Trigonal W3ZrSSe7 from first principles

This crystal was modelled from W3MoSSe7 (P3m1; itself made from WSe2 by substitution) by replacing Mo by Zr.

We optimised the atoms and lattice with plane-wave PBE+D3(BJ) in VASP, keeping the symmetry.

Computing times, on virtual CPUs of a shared server
Method | k-points | One run
PBE+D3(BJ) (VASP) | 12×12×2 | 3.5 min on 4 CPUs
One run is the wall time to compute the 12-atom cell from scratch, at fixed geometry with those k-points, plus any analysis of its bands, orbitals and charges, which differs between methods.

The density of states is a broadened average over interpolated bands, and can be 20% or more from the value at the Fermi level itself. The formation energy's elemental references include the S8 molecule.

Method | Formation energy (eV/atom) | Volume per atom (Å³) | Density of states within 0.4 eV of E_F (states/eV per atom)
PBE+D3(BJ) | −0.696 | 20.48 | 0.20

It has no band gap in PBE+D3(BJ), and the states at the Fermi level are mainly Se p and Zr d.

{"space_group": "P3m1 (No. 156)", "abc_angstrom": [3.344, 3.344, 25.37], "angles": [90, 90, 120], "sites": [["S", "1b", 0.3333, 0.6667, 0.9382], ["Se", "1a", 0, 0, 0.563], ["Se", "1b", 0.3333, 0.6667, 0.8132], ["Se", "1a", 0, 0, 0.6941], ["Se", "1a", 0, 0, 0.0547], ["Se", "1b", 0.3333, 0.6667, 0.3036], ["Se", "1a", 0, 0, 0.1856], ["Se", "1b", 0.3333, 0.6667, 0.4452], ["Zr", "1a", 0, 0, 0.3744], ["W", "1b", 0.3333, 0.6667, 0.6286], ["W", "1a", 0, 0, 0.8793], ["W", "1b", 0.3333, 0.6667, 0.1201]]}